Relaxed structures: MgScGaO4

One point defect at a time was put into MgScGaO4: O vacancy (next to 1 Ga and 3 Sc); Sc vacancy. The perfect cell has 28 atoms. Its lattice was held, and the atoms relaxed.

A neutral O vacancy (next to 1 Ga and 3 Sc) in MgScGaO4 (R3m), 28-atom cell, relaxed in PBEsol (VASP):
{"group": "R3m", "cell": {"a": 6.599, "c": 25.045}, "sites": [["Ga", "3a", 0, 0, 0.2571], ["Ga", "9b", 0.1671, 0.3342, 0.6196], ["Mg", "3a", 0, 0, 0.7134], ["Mg", "9b", 0.1675, 0.335, 0.0509], ["O", "3a", 0, 0, 0.4005], ["O", "3a", 0, 0, 0.624], ["O", "3a", 0, 0, 0.7942], ["O", "9b", 0.0277, 0.5138, 0.8001], ["O", "9b", 0.1682, 0.3363, 0.6985], ["O", "9b", 0.169, 0.3379, 0.5424], ["O", "9b", 0.177, 0.3541, 0.9587], ["Sc", "3a", 0, 0, 0.4881], ["Sc", "9b", 0.0126, 0.5063, 0.5009]]}

A neutral Sc vacancy in MgScGaO4 (R3m), 28-atom cell, spin-polarized, relaxed in PBEsol (VASP):
{"group": "R3m", "cell": {"a": 6.599, "c": 25.045}, "sites": [["Ga", "3a", 0, 0, 0.7885], ["Ga", "9b", 0.0021, 0.501, 0.7856], ["Mg", "3a", 0, 0, 0.2191], ["Mg", "9b", 0.0042, 0.5021, 0.2148], ["O", "3a", 0, 0, 0.1192], ["O", "3a", 0, 0, 0.2972], ["O", "3a", 0, 0, 0.7134], ["O", "3a", 0, 0, 0.8679], ["O", "9b", 0.0069, 0.5035, 0.8635], ["O", "9b", 0.0672, 0.5336, 0.2924], ["O", "9b", 0.167, 0.3341, 0.4581], ["O", "9b", 0.1771, 0.3543, 0.0439], ["Sc", "9b", 0.0038, 0.5019, 0.0057]]}
